Relaxed structures: GaAlN2

The crystal structure of GaAlN2 was changed from Cm to P-4m2 or P3m1. The composition was held, and the atoms and the lattice relaxed within each structure's symmetry.

GaAlN2 (Cm), relaxed in LDA (CP2K):
{"group": "Cm", "cell": {"a": 16.217, "b": 3.124, "c": 5.064, "beta": 90.0}, "sites": [["Al", "2a", 0.2796, 0.5, 0.9975], ["Al", "2a", 0.389, 0.5, 0.4966], ["Al", "2a", 0.4423, 0, 0.9969], ["Ga", "2a", 0.0535, 0.5, 0.5003], ["Ga", "2a", 0.1114, 0, 0.9999], ["Ga", "2a", 0.2242, 0, 0.4994], ["N", "2a", 0.0521, 0.5, 0.8823], ["N", "2a", 0.1115, 0, 0.3811], ["N", "2a", 0.2256, 0, 0.8838], ["N", "2a", 0.281, 0.5, 0.369], ["N", "2a", 0.3891, 0.5, 0.8719], ["N", "2a", 0.4408, 0, 0.3713]]}
